Relaxed structures: W2TiMoS8

One point defect at a time was put into W2TiMoS8: S vacancy (next to 1 Mo and 2 W); S vacancy (next to 2 Ti and 1 W); H interstitial. The perfect cell has 24 atoms. Its lattice was held, and the atoms relaxed.

A neutral S vacancy (next to 1 Mo and 2 W) in W2TiMoS8 (Pmm2), 24-atom cell, relaxed in r2SCAN+D3(BJ):
23
Lattice="-6.3863 0 0 -3.1931 0 5.5776 0 12.2214 0" pbc="T T T"
W -4.79 0.005 0.881
W -1.597 0.007 0.88
S -1.597 4.578 0.917
S -4.79 7.629 0.918
S -1.597 7.645 0.959
S -6.386 1.518 1.855
S -3.193 1.518 1.855
W -6.358 6.106 1.851
W -3.222 6.106 1.851
S -6.386 10.719 1.856
S -3.193 10.719 1.856
S -6.365 4.566 3.7
S -3.214 4.566 3.7
S -6.419 7.639 3.692
S -3.161 7.639 3.692
Ti -6.387 0.009 3.817
Ti -3.193 0.009 3.817
Mo -4.79 6.11 4.632
S -4.79 10.665 4.65
S -7.983 1.576 4.654
S -4.79 1.577 4.654
Mo -7.983 6.086 4.662
S -7.983 10.665 4.651

A neutral S vacancy (next to 1 Mo and 2 W) in W2TiMoS8 (Pmm2), 24-atom cell, relaxed in rVV10:
23
Lattice="-6.4786 0 0 -3.2393 0 5.6563 0 12.2962 0" pbc="T T T"
W -4.859 0.007 0.897
W -1.62 0.007 0.896
S -1.62 4.589 0.932
S -4.859 7.687 0.933
S -1.62 7.704 0.973
S -6.479 1.543 1.881
S -3.239 1.543 1.881
W -6.449 6.141 1.879
W -3.269 6.141 1.879
S -6.478 10.771 1.883
S -3.24 10.771 1.883
S -6.51 7.698 3.747
S -3.208 7.698 3.747
S -6.458 4.578 3.755
S -3.26 4.578 3.755
Ti -6.479 0.009 3.862
Ti -3.239 0.009 3.862
S -8.098 1.594 4.715
S -4.859 1.594 4.716
Mo -8.098 6.122 4.73
Mo -4.859 6.145 4.699
S -8.098 10.724 4.714
S -4.859 10.724 4.712

A neutral S vacancy (next to 2 Ti and 1 W) in W2TiMoS8 (Pmm2), 24-atom cell, relaxed in r2SCAN+D3(BJ):
23
Lattice="-6.3863 0 0 -3.1931 0 5.5776 0 12.2214 0" pbc="T T T"
S -4.79 4.564 0.932
S -1.597 4.564 0.932
S -4.79 7.648 0.932
S -1.597 7.649 0.929
W -4.79 12.184 0.93
W -1.597 12.205 1.087
S -6.379 10.625 1.848
S -3.201 10.625 1.848
S -6.362 1.534 1.853
S -3.217 1.534 1.853
W -6.386 6.107 1.867
W -3.194 6.107 1.867
S -6.385 4.561 3.713
S -3.194 4.561 3.713
S -6.383 7.651 3.714
S -3.196 7.651 3.714
Ti -6.564 12.164 3.655
Ti -3.015 12.164 3.655
Mo -7.983 6.107 4.642
Mo -4.79 6.105 4.642
S -4.79 11.089 4.633
S -7.983 1.539 4.674
S -7.983 10.588 4.653

A neutral S vacancy (next to 2 Ti and 1 W) in W2TiMoS8 (Pmm2), 24-atom cell, relaxed in rVV10:
23
Lattice="-6.4786 0 0 -3.2393 0 5.6563 0 12.2962 0" pbc="T T T"
S -4.859 4.573 0.945
S -1.62 4.572 0.945
S -4.859 7.703 0.945
S -1.62 7.705 0.941
W -4.859 12.262 0.945
W -1.62 12.285 1.106
S -6.455 1.562 1.88
S -3.263 1.562 1.88
W -6.478 6.139 1.894
W -3.24 6.139 1.894
S -6.471 10.679 1.875
S -3.247 10.679 1.875
Ti -6.662 12.245 3.703
Ti -3.056 12.245 3.703
S -6.477 4.57 3.766
S -3.24 4.57 3.766
S -6.475 7.707 3.767
S -3.243 7.707 3.767
S -8.098 1.563 4.742
Mo -8.098 6.139 4.707
Mo -4.859 6.137 4.707
S -8.098 10.646 4.717
S -4.859 11.177 4.696

A neutral H interstitial in W2TiMoS8 (Pmm2), 24-atom cell, relaxed in r2SCAN+D3(BJ):
{"group": "Amm2", "cell": {"a": 12.221, "b": 6.386, "c": 11.155}, "sites": [["H", "2a", 0, 0, 0.4951], ["Mo", "4e", 0.5, 0.25, 0.4098], ["S", "4c", 0.1241, 0, 0.1591], ["S", "4c", 0.1252, 0, 0.6626], ["S", "4c", 0.3737, 0, 0.3264], ["S", "4c", 0.3738, 0, 0.8265], ["S", "8f", 0.1287, 0.2472, 0.9091], ["S", "8f", 0.3739, 0.25, 0.5772], ["Ti", "2a", 0, 0, 0.3312], ["Ti", "2a", 0, 0, 0.8341], ["W", "2b", 0.5, 0, 0.161], ["W", "2b", 0.5, 0, 0.661], ["W", "4d", 0, 0.2486, 0.0726]]}

A neutral H interstitial in W2TiMoS8 (Pmm2), 24-atom cell, relaxed in rVV10:
{"group": "Amm2", "cell": {"a": 12.296, "b": 6.479, "c": 11.313}, "sites": [["H", "2a", 0, 0, 0.4949], ["Mo", "4e", 0.5, 0.25, 0.4097], ["S", "4c", 0.125, 0, 0.1593], ["S", "4c", 0.1264, 0, 0.6631], ["S", "4c", 0.3726, 0, 0.3264], ["S", "4c", 0.3727, 0, 0.8264], ["S", "8f", 0.1296, 0.2468, 0.9089], ["S", "8f", 0.3728, 0.25, 0.577], ["Ti", "2a", 0, 0, 0.3313], ["Ti", "2a", 0, 0, 0.834], ["W", "2b", 0.5, 0, 0.1609], ["W", "2b", 0.5, 0, 0.6609], ["W", "4d", 0, 0.2488, 0.0728]]}
